Relaxed structures: CsRbSnI6

In CsRbSnI6, one Sn atom in 4 was replaced by Al, Ga or Hf. All runs used one cell of 36 atoms, in which the atoms and the lattice relaxed.

Al substituting for Sn in CsRbSnI6 (F-43m), 1 in 4, spin-polarized, relaxed in PBEsol (VASP):
{"group": "P-43m", "cell": {"a": 11.44}, "sites": [["Al", "1a", 0, 0, 0], ["Cs", "4e", 0.2492, 0.2492, 0.2492], ["I", "6f", 0, 0, 0.24], ["I", "6g", 0.2498, 0.5, 0.5], ["I", "12h", 0, 0.2494, 0.5], ["Rb", "4e", 0.2468, 0.2468, 0.7532], ["Sn", "3c", 0, 0.5, 0.5]]}

Ga substituting for Sn in CsRbSnI6 (F-43m), 1 in 4, relaxed in PBEsol (VASP):
{"group": "P-43m", "cell": {"a": 11.427}, "sites": [["Cs", "4e", 0.2496, 0.2496, 0.2496], ["Ga", "1a", 0, 0, 0], ["I", "6f", 0, 0, 0.2428], ["I", "6g", 0.2506, 0.5, 0.5], ["I", "12h", 0, 0.2485, 0.5], ["Rb", "4e", 0.2481, 0.2481, 0.7519], ["Sn", "3c", 0, 0.5, 0.5]]}

Hf substituting for Sn in CsRbSnI6 (F-43m), 1 in 4, relaxed in PBEsol (VASP):
{"group": "P-43m", "cell": {"a": 11.509}, "sites": [["Cs", "4e", 0.25, 0.25, 0.25], ["Hf", "1a", 0, 0, 0], ["I", "6f", 0, 0, 0.2455], ["I", "6g", 0.2491, 0.5, 0.5], ["I", "12h", 0, 0.2512, 0.5], ["Rb", "4e", 0.2514, 0.2514, 0.7486], ["Sn", "3c", 0, 0.5, 0.5]]}
